Relaxed structures: Cs4HCl2Br

In Cs4HCl2Br, every Cs atom was replaced by Li, Na, K or Rb. Each began in the structure of Cs4HCl2Br, and the atoms and the lattice relaxed within its symmetry.

Cs4HCl2Br (P2/m), relaxed in r2SCAN+D4 (our DFT code):
{"group": "P2/m", "cell": {"a": 8.52, "b": 4.925, "c": 8.558, "beta": 109.4}, "sites": [["Br", "1f", 0, 0.5, 0.5], ["Cl", "1e", 0.5, 0.5, 0], ["Cl", "1g", 0.5, 0, 0.5], ["Cs", "2m", 0.2515, 0, 0.765], ["Cs", "2n", 0.244, 0.5, 0.2362], ["H", "1a", 0, 0, 0]]}

Cs4HCl2Br (P2/m), relaxed in vdW-DF-cx (SIESTA):
{"group": "P2/m", "cell": {"a": 8.386, "b": 4.843, "c": 8.402, "beta": 109.43}, "sites": [["Br", "1e", 0.5, 0.5, 0], ["Cl", "1f", 0, 0.5, 0.5], ["Cl", "1g", 0.5, 0, 0.5], ["Cs", "2m", 0.2371, 0, 0.7471], ["Cs", "2n", 0.2378, 0.5, 0.2454], ["H", "1a", 0, 0, 0]]}

Li4HCl2Br (P2/m), unstable to distortion according to a learned potential, relaxed in PBEsol (our DFT code):
{"group": "P2/m", "cell": {"a": 6.102, "b": 3.601, "c": 6.112, "beta": 108.58}, "sites": [["Br", "1e", 0.5, 0.5, 0], ["Cl", "1f", 0, 0.5, 0.5], ["Cl", "1g", 0.5, 0, 0.5], ["H", "1a", 0, 0, 0], ["Li", "2m", 0.204, 0, 0.7784], ["Li", "2n", 0.2554, 0.5, 0.2658]]}

Li4HCl2Br (P2/m), unstable to distortion according to a learned potential, relaxed in vdW-DF-cx (SIESTA):
{"group": "P2/m", "cell": {"a": 6.175, "b": 3.626, "c": 6.203, "beta": 108.86}, "sites": [["Br", "1e", 0.5, 0.5, 0], ["Cl", "1f", 0, 0.5, 0.5], ["Cl", "1g", 0.5, 0, 0.5], ["H", "1a", 0, 0, 0], ["Li", "2m", 0.2212, 0, 0.7594], ["Li", "2n", 0.2397, 0.5, 0.2499]]}

Na4HCl2Br (P2/m), relaxed in PBEsol (our DFT code):
{"group": "P2/m", "cell": {"a": 6.816, "b": 3.95, "c": 6.824, "beta": 109.27}, "sites": [["Br", "1f", 0, 0.5, 0.5], ["Cl", "1e", 0.5, 0.5, 0], ["Cl", "1g", 0.5, 0, 0.5], ["H", "1a", 0, 0, 0], ["Na", "2m", 0.2484, 0, 0.7694], ["Na", "2n", 0.2429, 0.5, 0.2345]]}

Na4HCl2Br (P2/m), relaxed in vdW-DF-cx (SIESTA):
{"group": "P2/m", "cell": {"a": 6.911, "b": 3.998, "c": 6.916, "beta": 109.33}, "sites": [["Br", "1f", 0, 0.5, 0.5], ["Cl", "1e", 0.5, 0.5, 0], ["Cl", "1g", 0.5, 0, 0.5], ["H", "1a", 0, 0, 0], ["Na", "2m", 0.2499, 0, 0.7676], ["Na", "2n", 0.2417, 0.5, 0.2334]]}

K4HCl2Br (P2/m), relaxed in PBEsol (our DFT code):
{"group": "P2/m", "cell": {"a": 7.624, "b": 4.406, "c": 7.645, "beta": 109.4}, "sites": [["Br", "1f", 0, 0.5, 0.5], ["Cl", "1e", 0.5, 0.5, 0], ["Cl", "1g", 0.5, 0, 0.5], ["H", "1a", 0, 0, 0], ["K", "2m", 0.2517, 0, 0.7646], ["K", "2n", 0.2441, 0.5, 0.2363]]}

K4HCl2Br (P2/m), relaxed in vdW-DF-cx (SIESTA):
{"group": "P2/m", "cell": {"a": 7.688, "b": 4.441, "c": 7.701, "beta": 109.45}, "sites": [["Br", "1f", 0, 0.5, 0.5], ["Cl", "1e", 0.5, 0.5, 0], ["Cl", "1g", 0.5, 0, 0.5], ["H", "1a", 0, 0, 0], ["K", "2m", 0.2523, 0, 0.7641], ["K", "2n", 0.2443, 0.5, 0.2364]]}

Rb4HCl2Br (P2/m), relaxed in r2SCAN+D4 (our DFT code):
{"group": "P2/m", "cell": {"a": 8.063, "b": 4.66, "c": 8.095, "beta": 109.41}, "sites": [["Br", "1f", 0, 0.5, 0.5], ["Cl", "1e", 0.5, 0.5, 0], ["Cl", "1g", 0.5, 0, 0.5], ["H", "1a", 0, 0, 0], ["Rb", "2m", 0.2525, 0, 0.7638], ["Rb", "2n", 0.245, 0.5, 0.2372]]}

Rb4HCl2Br (P2/m), relaxed in vdW-DF-cx (SIESTA):
{"group": "P2/m", "cell": {"a": 8.03, "b": 4.639, "c": 8.04, "beta": 109.46}, "sites": [["Br", "1f", 0, 0.5, 0.5], ["Cl", "1e", 0.5, 0.5, 0], ["Cl", "1g", 0.5, 0, 0.5], ["H", "1a", 0, 0, 0], ["Rb", "2m", 0.2526, 0, 0.7632], ["Rb", "2n", 0.2451, 0.5, 0.2375]]}

Rb4HCl2Br (P2/m), held on the lattice of Cs4HCl2Br, relaxed in r2SCAN (our DFT code):
{"group": "P2/m", "cell": {"a": 8.566, "b": 4.949, "c": 8.581, "beta": 109.41}, "sites": [["Br", "1f", 0, 0.5, 0.5], ["Cl", "1e", 0.5, 0.5, 0], ["Cl", "1g", 0.5, 0, 0.5], ["H", "1a", 0, 0, 0], ["Rb", "2m", 0.2548, 0, 0.7595], ["Rb", "2n", 0.2505, 0.5, 0.2437]]}

Rb4HCl2Br (P2/m), held on the lattice of Cs4HCl2Br, relaxed in PBEsol (our DFT code):
{"group": "P2/m", "cell": {"a": 8.423, "b": 4.867, "c": 8.443, "beta": 109.39}, "sites": [["Br", "1f", 0, 0.5, 0.5], ["Cl", "1e", 0.5, 0.5, 0], ["Cl", "1g", 0.5, 0, 0.5], ["H", "1a", 0, 0, 0], ["Rb", "2m", 0.2539, 0, 0.7603], ["Rb", "2n", 0.2501, 0.5, 0.2434]]}

Rb4HCl2Br (P2/m), held on the lattice of Cs4HCl2Br, relaxed in vdW-DF-cx (SIESTA):
{"group": "P2/m", "cell": {"a": 8.389, "b": 4.842, "c": 8.399, "beta": 109.42}, "sites": [["Br", "1e", 0.5, 0.5, 0], ["Cl", "1f", 0, 0.5, 0.5], ["Cl", "1g", 0.5, 0, 0.5], ["H", "1a", 0, 0, 0], ["Rb", "2m", 0.2415, 0, 0.7444], ["Rb", "2n", 0.2435, 0.5, 0.2505]]}
